Relaxed structures: CsRb3Tl2In2Te4

In CsRb3Tl2In2Te4, every In atom was replaced by K or Ag. Each began in the structure of CsRb3Tl2In2Te4, and the atoms and the lattice relaxed within its symmetry.

CsRb3Tl2In2Te4 (Pm), relaxed in HSE06 (our DFT code):
{"group": "Pm", "cell": {"a": 6.599, "b": 4.811, "c": 16.626, "beta": 90.14}, "sites": [["Cs", "1b", 0.9949, 0.5, 0.7559], ["In", "1a", 0.5807, 0, 0.6614], ["In", "1b", 0.5888, 0.5, 0.9262], ["Rb", "1a", 0.0104, 0, 0.5021], ["Rb", "1a", 0.0126, 0, 0.9923], ["Rb", "1b", 0.0086, 0.5, 0.2489], ["Te", "1a", 0.3489, 0, 0.3327], ["Te", "1a", 0.394, 0, 0.8344], ["Te", "1b", 0.3421, 0.5, 0.0811], ["Te", "1b", 0.3547, 0.5, 0.5854], ["Tl", "1a", 0.5779, 0, 0.164], ["Tl", "1b", 0.5815, 0.5, 0.4157]]}

CsRb3Tl2In2Te4 (Pm), relaxed in LDA (VASP):
{"group": "Pm", "cell": {"a": 6.257, "b": 4.656, "c": 15.999, "beta": 90.45}, "sites": [["Cs", "1b", 0.9818, 0.5, 0.7557], ["In", "1a", 0.5865, 0, 0.6591], ["In", "1b", 0.5985, 0.5, 0.9282], ["Rb", "1a", 0.0057, 0, 0.9945], ["Rb", "1a", 0.9944, 0, 0.4972], ["Rb", "1b", 0.9915, 0.5, 0.2507], ["Te", "1a", 0.3584, 0, 0.3315], ["Te", "1a", 0.3958, 0, 0.8341], ["Te", "1b", 0.3445, 0.5, 0.0846], ["Te", "1b", 0.3473, 0.5, 0.5834], ["Tl", "1a", 0.5964, 0, 0.1636], ["Tl", "1b", 0.5944, 0.5, 0.4173]]}

CsRb3Tl2In2Te4 (Pm), relaxed in r2SCAN+SOC (our DFT code):
{"group": "Pm", "cell": {"a": 6.477, "b": 4.799, "c": 16.557, "beta": 90.29}, "sites": [["Cs", "1b", 0.9853, 0.5, 0.7563], ["In", "1a", 0.5814, 0, 0.6589], ["In", "1b", 0.5941, 0.5, 0.9285], ["Rb", "1a", 0.0095, 0, 0.9939], ["Rb", "1a", 0.9987, 0, 0.498], ["Rb", "1b", 0.9959, 0.5, 0.2502], ["Te", "1a", 0.3585, 0, 0.3318], ["Te", "1a", 0.4, 0, 0.8345], ["Te", "1b", 0.3452, 0.5, 0.0838], ["Te", "1b", 0.3493, 0.5, 0.5836], ["Tl", "1a", 0.5888, 0, 0.1636], ["Tl", "1b", 0.5884, 0.5, 0.417]]}

CsRb3Tl2In2Te4 (Pm), relaxed in OFR2 (VASP):
{"group": "Pm", "cell": {"a": 6.406, "b": 4.734, "c": 16.318, "beta": 90.32}, "sites": [["Cs", "1b", 0.9859, 0.5, 0.7564], ["In", "1a", 0.5837, 0, 0.6594], ["In", "1b", 0.5944, 0.5, 0.9283], ["Rb", "1a", 0.0009, 0, 0.499], ["Rb", "1a", 0.0091, 0, 0.9925], ["Rb", "1b", 0.9976, 0.5, 0.2501], ["Te", "1a", 0.3555, 0, 0.3319], ["Te", "1a", 0.3986, 0, 0.8341], ["Te", "1b", 0.3416, 0.5, 0.0831], ["Te", "1b", 0.3489, 0.5, 0.5846], ["Tl", "1a", 0.5892, 0, 0.1632], ["Tl", "1b", 0.5898, 0.5, 0.4173]]}

CsRb3Tl2In2Te4 (Pm), relaxed in PBE0-1/3 (our DFT code):
{"group": "Pm", "cell": {"a": 6.646, "b": 4.758, "c": 16.489, "beta": 90.05}, "sites": [["Cs", "1b", 0.9946, 0.5, 0.7562], ["In", "1a", 0.5811, 0, 0.6611], ["In", "1b", 0.5889, 0.5, 0.9266], ["Rb", "1a", 0.0105, 0, 0.5022], ["Rb", "1a", 0.0128, 0, 0.992], ["Rb", "1b", 0.0081, 0.5, 0.2487], ["Te", "1a", 0.3488, 0, 0.3326], ["Te", "1a", 0.3942, 0, 0.8344], ["Te", "1b", 0.3421, 0.5, 0.0811], ["Te", "1b", 0.3542, 0.5, 0.5855], ["Tl", "1a", 0.5783, 0, 0.1639], ["Tl", "1b", 0.5816, 0.5, 0.4158]]}

CsRb3K2Tl2Te4 (Pm), relaxed in PBEsol (our DFT code):
{"group": "Pm", "cell": {"a": 5.857, "b": 5.488, "c": 16.89, "beta": 96.09}, "sites": [["Cs", "1b", 0.6609, 0.5, 0.7767], ["K", "1a", 0.1584, 0, 0.6371], ["K", "1b", 0.2107, 0.5, 0.973], ["Rb", "1a", 0.5908, 0, 0.4489], ["Rb", "1a", 0.7074, 0, 0.9637], ["Rb", "1b", 0.2614, 0.5, 0.2235], ["Te", "1a", 0.0746, 0, 0.3325], ["Te", "1a", 0.1696, 0, 0.8419], ["Te", "1b", 0.4472, 0.5, 0.5664], ["Te", "1b", 0.7473, 0.5, 0.0935], ["Tl", "1a", 0.6664, 0, 0.1984], ["Tl", "1b", 0.0101, 0.5, 0.4444]]}

CsRb3K2Tl2Te4 (Pm), relaxed in r2SCAN (our DFT code):
{"group": "Pm", "cell": {"a": 5.923, "b": 5.604, "c": 17.145, "beta": 96.16}, "sites": [["Cs", "1b", 0.6631, 0.5, 0.7779], ["K", "1a", 0.1587, 0, 0.639], ["K", "1b", 0.2148, 0.5, 0.9724], ["Rb", "1a", 0.5878, 0, 0.4504], ["Rb", "1a", 0.7124, 0, 0.9642], ["Rb", "1b", 0.2643, 0.5, 0.2234], ["Te", "1a", 0.0719, 0, 0.3315], ["Te", "1a", 0.1742, 0, 0.8426], ["Te", "1b", 0.435, 0.5, 0.5668], ["Te", "1b", 0.7512, 0.5, 0.0916], ["Tl", "1a", 0.6675, 0, 0.1972], ["Tl", "1b", 0.004, 0.5, 0.443]]}

CsRb3K2Tl2Te4 (Pm), relaxed in r2SCAN+SOC (our DFT code):
{"group": "Pm", "cell": {"a": 5.931, "b": 5.579, "c": 17.12, "beta": 97.05}, "sites": [["Cs", "1b", 0.6593, 0.5, 0.7781], ["K", "1a", 0.1487, 0, 0.638], ["K", "1b", 0.2216, 0.5, 0.9739], ["Rb", "1a", 0.585, 0, 0.4504], ["Rb", "1a", 0.718, 0, 0.9643], ["Rb", "1b", 0.2775, 0.5, 0.2267], ["Te", "1a", 0.0655, 0, 0.3315], ["Te", "1a", 0.1742, 0, 0.8424], ["Te", "1b", 0.4244, 0.5, 0.5661], ["Te", "1b", 0.763, 0.5, 0.0924], ["Tl", "1a", 0.6702, 0, 0.1946], ["Tl", "1b", 0.9973, 0.5, 0.4416]]}

CsRb3K2Tl2Te4 (Pm), relaxed in PBE0-1/3 (our DFT code):
{"group": "Pm", "cell": {"a": 5.963, "b": 5.624, "c": 17.148, "beta": 95.37}, "sites": [["Cs", "1b", 0.6741, 0.5, 0.7756], ["K", "1a", 0.1809, 0, 0.642], ["K", "1b", 0.2076, 0.5, 0.9716], ["Rb", "1a", 0.5863, 0, 0.4492], ["Rb", "1a", 0.7041, 0, 0.964], ["Rb", "1b", 0.2465, 0.5, 0.2197], ["Te", "1a", 0.0743, 0, 0.3318], ["Te", "1a", 0.1708, 0, 0.8434], ["Te", "1b", 0.4389, 0.5, 0.5667], ["Te", "1b", 0.7379, 0.5, 0.0906], ["Tl", "1a", 0.6704, 0, 0.2002], ["Tl", "1b", 0.0131, 0.5, 0.4452]]}

CsRb3Tl2Ag2Te4 (Pm), relaxed in PBEsol (our DFT code):
{"group": "Pm", "cell": {"a": 5.482, "b": 4.758, "c": 17.194, "beta": 91.51}, "sites": [["Ag", "1a", 0.4787, 0, 0.3257], ["Ag", "1b", 0.4462, 0.5, 0.0859], ["Cs", "1b", 0.9683, 0.5, 0.2461], ["Rb", "1a", 0.0184, 0, 0.4799], ["Rb", "1a", 0.9471, 0, 0.0154], ["Rb", "1b", 0.007, 0.5, 0.7564], ["Te", "1a", 0.3674, 0, 0.6644], ["Te", "1a", 0.466, 0, 0.1653], ["Te", "1b", 0.3698, 0.5, 0.9284], ["Te", "1b", 0.4791, 0.5, 0.4063], ["Tl", "1a", 0.6035, 0, 0.8385], ["Tl", "1b", 0.6436, 0.5, 0.5876]]}

CsRb3Tl2Ag2Te4 (Pm), relaxed in r2SCAN (our DFT code):
{"group": "Pm", "cell": {"a": 5.538, "b": 4.838, "c": 17.509, "beta": 91.5}, "sites": [["Ag", "1a", 0.4776, 0, 0.3255], ["Ag", "1b", 0.4453, 0.5, 0.0858], ["Cs", "1b", 0.9673, 0.5, 0.2461], ["Rb", "1a", 0.0174, 0, 0.4799], ["Rb", "1a", 0.9465, 0, 0.0157], ["Rb", "1b", 0.0069, 0.5, 0.7559], ["Te", "1a", 0.3708, 0, 0.6645], ["Te", "1a", 0.4642, 0, 0.165], ["Te", "1b", 0.3708, 0.5, 0.9286], ["Te", "1b", 0.4779, 0.5, 0.4061], ["Tl", "1a", 0.6056, 0, 0.8394], ["Tl", "1b", 0.6449, 0.5, 0.5876]]}

CsRb3Tl2Ag2Te4 (Pm), relaxed in LDA (VASP):
{"group": "Pm", "cell": {"a": 5.348, "b": 4.691, "c": 16.925, "beta": 91.44}, "sites": [["Ag", "1a", 0.476, 0, 0.3264], ["Ag", "1b", 0.445, 0.5, 0.0854], ["Cs", "1b", 0.9652, 0.5, 0.2464], ["Rb", "1a", 0.0131, 0, 0.4805], ["Rb", "1a", 0.9436, 0, 0.0151], ["Rb", "1b", 0.0062, 0.5, 0.7559], ["Te", "1a", 0.3718, 0, 0.6641], ["Te", "1a", 0.4627, 0, 0.1655], ["Te", "1b", 0.37, 0.5, 0.9274], ["Te", "1b", 0.4752, 0.5, 0.4078], ["Tl", "1a", 0.6126, 0, 0.8381], ["Tl", "1b", 0.654, 0.5, 0.5874]]}

CsRb3Tl2Ag2Te4 (Pm), relaxed in r2SCAN+SOC (our DFT code):
{"group": "Pm", "cell": {"a": 5.551, "b": 4.832, "c": 17.436, "beta": 91.28}, "sites": [["Ag", "1a", 0.4757, 0, 0.3261], ["Ag", "1b", 0.4461, 0.5, 0.0855], ["Cs", "1b", 0.966, 0.5, 0.2464], ["Rb", "1a", 0.0146, 0, 0.4813], ["Rb", "1a", 0.9475, 0, 0.0148], ["Rb", "1b", 0.007, 0.5, 0.7556], ["Te", "1a", 0.3742, 0, 0.6644], ["Te", "1a", 0.4637, 0, 0.165], ["Te", "1b", 0.3744, 0.5, 0.9277], ["Te", "1b", 0.475, 0.5, 0.4069], ["Tl", "1a", 0.6069, 0, 0.8388], ["Tl", "1b", 0.6442, 0.5, 0.5875]]}

CsRb3Tl2Ag2Te4 (Pm), relaxed in OFR2 (VASP):
{"group": "Pm", "cell": {"a": 5.44, "b": 4.773, "c": 17.287, "beta": 91.6}, "sites": [["Ag", "1a", 0.4787, 0, 0.3256], ["Ag", "1b", 0.4458, 0.5, 0.0859], ["Cs", "1b", 0.968, 0.5, 0.2462], ["Rb", "1a", 0.0173, 0, 0.4795], ["Rb", "1a", 0.9451, 0, 0.0157], ["Rb", "1b", 0.0063, 0.5, 0.7562], ["Te", "1a", 0.3683, 0, 0.6643], ["Te", "1a", 0.4646, 0, 0.1653], ["Te", "1b", 0.3693, 0.5, 0.9286], ["Te", "1b", 0.4793, 0.5, 0.4064], ["Tl", "1a", 0.6056, 0, 0.8388], ["Tl", "1b", 0.6468, 0.5, 0.5876]]}

CsRb3Tl2Ag2Te4 (Pm), relaxed in PBE0-1/3 (our DFT code):
{"group": "Pm", "cell": {"a": 5.622, "b": 4.844, "c": 17.429, "beta": 91.05}, "sites": [["Ag", "1a", 0.4784, 0, 0.3257], ["Ag", "1b", 0.4491, 0.5, 0.0853], ["Cs", "1b", 0.9695, 0.5, 0.2462], ["Rb", "1a", 0.0225, 0, 0.4818], ["Rb", "1a", 0.956, 0, 0.0152], ["Rb", "1b", 0.0089, 0.5, 0.7557], ["Te", "1a", 0.3661, 0, 0.665], ["Te", "1a", 0.4712, 0, 0.1644], ["Te", "1b", 0.3657, 0.5, 0.9274], ["Te", "1b", 0.4747, 0.5, 0.406], ["Tl", "1a", 0.5984, 0, 0.8395], ["Tl", "1b", 0.6349, 0.5, 0.588]]}

CsRb3Tl2Ag2Te4 (Pm), held on the lattice of CsRb3Tl2In2Te4, relaxed in HSE06 (our DFT code):
{"group": "Pm", "cell": {"a": 6.598, "b": 4.809, "c": 16.642, "beta": 90.11}, "sites": [["Ag", "1a", 0.4309, 0, 0.6808], ["Ag", "1b", 0.4827, 0.5, 0.9229], ["Cs", "1b", 0.8869, 0.5, 0.7348], ["Rb", "1a", 0.0365, 0, 0.9769], ["Rb", "1a", 0.0581, 0, 0.4993], ["Rb", "1b", 0.0356, 0.5, 0.2518], ["Te", "1a", 0.3919, 0, 0.3347], ["Te", "1a", 0.5411, 0, 0.843], ["Te", "1b", 0.3452, 0.5, 0.0806], ["Te", "1b", 0.3831, 0.5, 0.5967], ["Tl", "1a", 0.5932, 0, 0.1542], ["Tl", "1b", 0.61, 0.5, 0.4243]]}

CsRb3Tl2Ag2Te4 (Pm), held on the lattice of CsRb3Tl2In2Te4, relaxed in PBEsol (our DFT code):
{"group": "Pm", "cell": {"a": 6.402, "b": 4.734, "c": 16.295, "beta": 90.36}, "sites": [["Ag", "1a", 0.4455, 0, 0.6756], ["Ag", "1b", 0.4711, 0.5, 0.9212], ["Cs", "1b", 0.9135, 0.5, 0.7424], ["Rb", "1a", 0.0139, 0, 0.9837], ["Rb", "1a", 0.0472, 0, 0.5011], ["Rb", "1b", 0.0217, 0.5, 0.2506], ["Te", "1a", 0.3867, 0, 0.3333], ["Te", "1a", 0.5227, 0, 0.8406], ["Te", "1b", 0.3518, 0.5, 0.0813], ["Te", "1b", 0.4029, 0.5, 0.5926], ["Tl", "1a", 0.5997, 0, 0.1579], ["Tl", "1b", 0.6186, 0.5, 0.4198]]}

CsRb3Tl2Ag2Te4 (Pm), held on the lattice of CsRb3Tl2In2Te4, relaxed in r2SCAN (our DFT code):
{"group": "Pm", "cell": {"a": 6.474, "b": 4.814, "c": 16.602, "beta": 90.3}, "sites": [["Ag", "1a", 0.4528, 0, 0.6748], ["Ag", "1b", 0.4669, 0.5, 0.9206], ["Cs", "1b", 0.931, 0.5, 0.7464], ["Rb", "1a", 0.0074, 0, 0.9842], ["Rb", "1a", 0.0477, 0, 0.5034], ["Rb", "1b", 0.0194, 0.5, 0.2502], ["Te", "1a", 0.3817, 0, 0.3334], ["Te", "1a", 0.5167, 0, 0.8401], ["Te", "1b", 0.3461, 0.5, 0.0801], ["Te", "1b", 0.4133, 0.5, 0.5919], ["Tl", "1a", 0.5933, 0, 0.1574], ["Tl", "1b", 0.619, 0.5, 0.4175]]}

CsRb3Tl2Ag2Te4 (Pm), held on the lattice of CsRb3Tl2In2Te4, relaxed in r2SCAN+SOC (our DFT code):
{"group": "Pm", "cell": {"a": 6.478, "b": 4.799, "c": 16.553, "beta": 90.3}, "sites": [["Ag", "1a", 0.4539, 0, 0.6739], ["Ag", "1b", 0.4674, 0.5, 0.9209], ["Cs", "1b", 0.9332, 0.5, 0.7464], ["Rb", "1a", 0.0048, 0, 0.9863], ["Rb", "1a", 0.0431, 0, 0.5025], ["Rb", "1b", 0.0157, 0.5, 0.2501], ["Te", "1a", 0.3821, 0, 0.3332], ["Te", "1a", 0.5167, 0, 0.8397], ["Te", "1b", 0.3507, 0.5, 0.0811], ["Te", "1b", 0.4138, 0.5, 0.5905], ["Tl", "1a", 0.595, 0, 0.1586], ["Tl", "1b", 0.6187, 0.5, 0.4168]]}

CsRb3Tl2Ag2Te4 (Pm), held on the lattice of CsRb3Tl2In2Te4, relaxed in PBE0-1/3 (our DFT code):
{"group": "Pm", "cell": {"a": 6.646, "b": 4.757, "c": 16.491, "beta": 90.05}, "sites": [["Ag", "1a", 0.4287, 0, 0.6819], ["Ag", "1b", 0.4885, 0.5, 0.9248], ["Cs", "1b", 0.8806, 0.5, 0.7309], ["Rb", "1a", 0.0428, 0, 0.9754], ["Rb", "1a", 0.055, 0, 0.4982], ["Rb", "1b", 0.0336, 0.5, 0.2525], ["Te", "1a", 0.3915, 0, 0.335], ["Te", "1a", 0.5511, 0, 0.8436], ["Te", "1b", 0.3445, 0.5, 0.0822], ["Te", "1b", 0.3764, 0.5, 0.5963], ["Tl", "1a", 0.5944, 0, 0.1542], ["Tl", "1b", 0.6081, 0.5, 0.425]]}

CsRb3Tl2Ag2Te4 (Pm), held on the lattice of CsRb3Tl2In2Te4, relaxed in LDA (CP2K):
{"group": "Pm", "cell": {"a": 6.21, "b": 4.693, "c": 16.117, "beta": 90.47}, "sites": [["Ag", "1a", 0.4661, 0, 0.6706], ["Ag", "1b", 0.4656, 0.5, 0.9202], ["Cs", "1b", 0.9603, 0.5, 0.7511], ["Rb", "1a", 0.0283, 0, 0.5051], ["Rb", "1a", 0.9883, 0, 0.9892], ["Rb", "1b", 0.0071, 0.5, 0.2486], ["Te", "1a", 0.3708, 0, 0.3335], ["Te", "1a", 0.5151, 0, 0.838], ["Te", "1b", 0.3501, 0.5, 0.0818], ["Te", "1b", 0.422, 0.5, 0.587], ["Tl", "1a", 0.5979, 0, 0.1619], ["Tl", "1b", 0.6236, 0.5, 0.4131]]}
